Relaxed structures: ScZn3InO6

Hydrostatic pressure was applied to ScZn3InO6. The atoms and the lattice relaxed at each pressure.

ScZn3InO6 (R3m), relaxed in LDA (CP2K):
{"group": "R3m", "cell": {"a": 3.327, "c": 41.547}, "sites": [["In", "3a", 0, 0, 0.0002], ["O", "3a", 0, 0, 0.0866], ["O", "3a", 0, 0, 0.1876], ["O", "3a", 0, 0, 0.3085], ["O", "3a", 0, 0, 0.6924], ["O", "3a", 0, 0, 0.804], ["O", "3a", 0, 0, 0.9152], ["Sc", "3a", 0, 0, 0.1369], ["Zn", "3a", 0, 0, 0.2616], ["Zn", "3a", 0, 0, 0.7388], ["Zn", "3a", 0, 0, 0.8682]]}

ScZn3InO6 (R3m), at 2 GPa, relaxed in r2SCAN (our DFT code):
{"group": "R3m", "cell": {"a": 3.344, "c": 41.689}, "sites": [["In", "3a", 0, 0, 0.0001], ["O", "3a", 0, 0, 0.0864], ["O", "3a", 0, 0, 0.1879], ["O", "3a", 0, 0, 0.3086], ["O", "3a", 0, 0, 0.6921], ["O", "3a", 0, 0, 0.804], ["O", "3a", 0, 0, 0.9154], ["Sc", "3a", 0, 0, 0.1369], ["Zn", "3a", 0, 0, 0.2617], ["Zn", "3a", 0, 0, 0.7386], ["Zn", "3a", 0, 0, 0.8684]]}

ScZn3InO6 (R3m), at 2 GPa, relaxed in PBEsol (our DFT code):
{"group": "R3m", "cell": {"a": 3.337, "c": 41.667}, "sites": [["In", "3a", 0, 0, 0.9999], ["O", "3a", 0, 0, 0.0847], ["O", "3a", 0, 0, 0.196], ["O", "3a", 0, 0, 0.3077], ["O", "3a", 0, 0, 0.6915], ["O", "3a", 0, 0, 0.8122], ["O", "3a", 0, 0, 0.9135], ["Sc", "3a", 0, 0, 0.8631], ["Zn", "3a", 0, 0, 0.1317], ["Zn", "3a", 0, 0, 0.2613], ["Zn", "3a", 0, 0, 0.7384]]}

ScZn3InO6 (R3m), at 2 GPa, relaxed in r2SCAN+rVV10 (our DFT code):
{"group": "R3m", "cell": {"a": 3.337, "c": 41.541}, "sites": [["In", "3a", 0, 0, 0.0001], ["O", "3a", 0, 0, 0.0863], ["O", "3a", 0, 0, 0.188], ["O", "3a", 0, 0, 0.3085], ["O", "3a", 0, 0, 0.6921], ["O", "3a", 0, 0, 0.8041], ["O", "3a", 0, 0, 0.9154], ["Sc", "3a", 0, 0, 0.1369], ["Zn", "3a", 0, 0, 0.2616], ["Zn", "3a", 0, 0, 0.7386], ["Zn", "3a", 0, 0, 0.8684]]}

ScZn3InO6 (R3m), at 2 GPa, relaxed in LDA (CP2K):
{"group": "R3m", "cell": {"a": 3.316, "c": 41.335}, "sites": [["In", "3a", 0, 0, 0.9998], ["O", "3a", 0, 0, 0.0848], ["O", "3a", 0, 0, 0.1959], ["O", "3a", 0, 0, 0.3076], ["O", "3a", 0, 0, 0.6916], ["O", "3a", 0, 0, 0.8123], ["O", "3a", 0, 0, 0.9134], ["Sc", "3a", 0, 0, 0.8631], ["Zn", "3a", 0, 0, 0.1318], ["Zn", "3a", 0, 0, 0.2611], ["Zn", "3a", 0, 0, 0.7385]]}

ScZn3InO6 (R3m), at 4 GPa, relaxed in r2SCAN (our DFT code):
{"group": "R3m", "cell": {"a": 3.333, "c": 41.479}, "sites": [["In", "3a", 0, 0, 0.0001], ["O", "3a", 0, 0, 0.0863], ["O", "3a", 0, 0, 0.188], ["O", "3a", 0, 0, 0.3085], ["O", "3a", 0, 0, 0.6922], ["O", "3a", 0, 0, 0.8041], ["O", "3a", 0, 0, 0.9154], ["Sc", "3a", 0, 0, 0.1369], ["Zn", "3a", 0, 0, 0.2616], ["Zn", "3a", 0, 0, 0.7386], ["Zn", "3a", 0, 0, 0.8684]]}

ScZn3InO6 (R3m), at 4 GPa, relaxed in PBEsol (our DFT code):
{"group": "R3m", "cell": {"a": 3.325, "c": 41.451}, "sites": [["In", "3a", 0, 0, 0.9999], ["O", "3a", 0, 0, 0.0847], ["O", "3a", 0, 0, 0.1959], ["O", "3a", 0, 0, 0.3077], ["O", "3a", 0, 0, 0.6916], ["O", "3a", 0, 0, 0.8121], ["O", "3a", 0, 0, 0.9135], ["Sc", "3a", 0, 0, 0.8631], ["Zn", "3a", 0, 0, 0.1317], ["Zn", "3a", 0, 0, 0.2613], ["Zn", "3a", 0, 0, 0.7385]]}

ScZn3InO6 (R3m), at 4 GPa, relaxed in r2SCAN+rVV10 (our DFT code):
{"group": "R3m", "cell": {"a": 3.325, "c": 41.335}, "sites": [["In", "3a", 0, 0, 0], ["O", "3a", 0, 0, 0.0863], ["O", "3a", 0, 0, 0.1881], ["O", "3a", 0, 0, 0.3084], ["O", "3a", 0, 0, 0.6922], ["O", "3a", 0, 0, 0.8042], ["O", "3a", 0, 0, 0.9155], ["Sc", "3a", 0, 0, 0.1369], ["Zn", "3a", 0, 0, 0.2615], ["Zn", "3a", 0, 0, 0.7386], ["Zn", "3a", 0, 0, 0.8683]]}

ScZn3InO6 (R3m), at 4 GPa, relaxed in LDA (CP2K):
{"group": "R3m", "cell": {"a": 3.305, "c": 41.135}, "sites": [["In", "3a", 0, 0, 0.0001], ["O", "3a", 0, 0, 0.0865], ["O", "3a", 0, 0, 0.1878], ["O", "3a", 0, 0, 0.3083], ["O", "3a", 0, 0, 0.6924], ["O", "3a", 0, 0, 0.8041], ["O", "3a", 0, 0, 0.9153], ["Sc", "3a", 0, 0, 0.1369], ["Zn", "3a", 0, 0, 0.2614], ["Zn", "3a", 0, 0, 0.7389], ["Zn", "3a", 0, 0, 0.8681]]}

ScZn3InO6 (R3m), at 8 GPa, relaxed in r2SCAN (our DFT code):
{"group": "R3m", "cell": {"a": 3.311, "c": 41.087}, "sites": [["In", "3a", 0, 0, 0], ["O", "3a", 0, 0, 0.0863], ["O", "3a", 0, 0, 0.1882], ["O", "3a", 0, 0, 0.3084], ["O", "3a", 0, 0, 0.6922], ["O", "3a", 0, 0, 0.8043], ["O", "3a", 0, 0, 0.9155], ["Sc", "3a", 0, 0, 0.1369], ["Zn", "3a", 0, 0, 0.2613], ["Zn", "3a", 0, 0, 0.7387], ["Zn", "3a", 0, 0, 0.8683]]}

ScZn3InO6 (R3m), at 8 GPa, relaxed in PBEsol (our DFT code):
{"group": "R3m", "cell": {"a": 3.304, "c": 41.047}, "sites": [["In", "3a", 0, 0, 0], ["O", "3a", 0, 0, 0.0846], ["O", "3a", 0, 0, 0.1958], ["O", "3a", 0, 0, 0.3077], ["O", "3a", 0, 0, 0.6917], ["O", "3a", 0, 0, 0.8119], ["O", "3a", 0, 0, 0.9136], ["Sc", "3a", 0, 0, 0.8631], ["Zn", "3a", 0, 0, 0.1318], ["Zn", "3a", 0, 0, 0.2612], ["Zn", "3a", 0, 0, 0.7387]]}

ScZn3InO6 (R3m), at 8 GPa, relaxed in r2SCAN+rVV10 (our DFT code):
{"group": "R3m", "cell": {"a": 3.305, "c": 40.948}, "sites": [["In", "3a", 0, 0, 0.9999], ["O", "3a", 0, 0, 0.0863], ["O", "3a", 0, 0, 0.1883], ["O", "3a", 0, 0, 0.3083], ["O", "3a", 0, 0, 0.6922], ["O", "3a", 0, 0, 0.8043], ["O", "3a", 0, 0, 0.9155], ["Sc", "3a", 0, 0, 0.1369], ["Zn", "3a", 0, 0, 0.2612], ["Zn", "3a", 0, 0, 0.7387], ["Zn", "3a", 0, 0, 0.8683]]}

ScZn3InO6 (R3m), at 8 GPa, relaxed in LDA (CP2K):
{"group": "R3m", "cell": {"a": 3.285, "c": 40.757}, "sites": [["In", "3a", 0, 0, 0], ["O", "3a", 0, 0, 0.0865], ["O", "3a", 0, 0, 0.188], ["O", "3a", 0, 0, 0.3082], ["O", "3a", 0, 0, 0.6925], ["O", "3a", 0, 0, 0.8043], ["O", "3a", 0, 0, 0.9154], ["Sc", "3a", 0, 0, 0.1369], ["Zn", "3a", 0, 0, 0.2611], ["Zn", "3a", 0, 0, 0.739], ["Zn", "3a", 0, 0, 0.8681]]}
